Relaxed structures: Pt4GeSi

One point defect at a time was put into Pt4GeSi: Ge vacancy; Pt-on-Ge antisite. The perfect cell has 24 atoms. Its lattice was held, and the atoms relaxed.

A neutral Ge vacancy in Pt4GeSi (C2/m), 24-atom cell, relaxed in PBEsol (VASP):
{"group": "C2/m", "cell": {"a": 14.551, "b": 7.877, "c": 7.913, "beta": 122.94}, "sites": [["Ge", "2d", 0, 0.5, 0.5], ["Ge", "4f", 0.25, 0.25, 0.5], ["Pt", "4i", 0.1138, 0, 0.3686], ["Pt", "4i", 0.1204, 0.5, 0.3665], ["Pt", "4i", 0.1251, 0, 0.8734], ["Pt", "4i", 0.1296, 0.5, 0.8827], ["Pt", "8j", 0.1219, 0.2493, 0.1187], ["Pt", "8j", 0.1235, 0.2423, 0.6274], ["Si", "2a", 0, 0, 0], ["Si", "2b", 0, 0.5, 0], ["Si", "4e", 0.25, 0.25, 0]]}

A neutral Pt-on-Ge antisite in Pt4GeSi (C2/m), 24-atom cell, relaxed in PBEsol (VASP):
{"group": "C2/m", "cell": {"a": 14.551, "b": 7.877, "c": 7.913, "beta": 122.94}, "sites": [["Ge", "2d", 0, 0.5, 0.5], ["Ge", "4f", 0.25, 0.25, 0.5], ["Pt", "2c", 0, 0, 0.5], ["Pt", "4i", 0.1193, 0.5, 0.3648], ["Pt", "4i", 0.1265, 0.5, 0.8804], ["Pt", "4i", 0.1277, 0, 0.3682], ["Pt", "4i", 0.1348, 0, 0.8896], ["Pt", "8j", 0.1195, 0.2504, 0.1151], ["Pt", "8j", 0.1373, 0.2528, 0.6418], ["Si", "2a", 0, 0, 0], ["Si", "2b", 0, 0.5, 0], ["Si", "4e", 0.25, 0.25, 0]]}
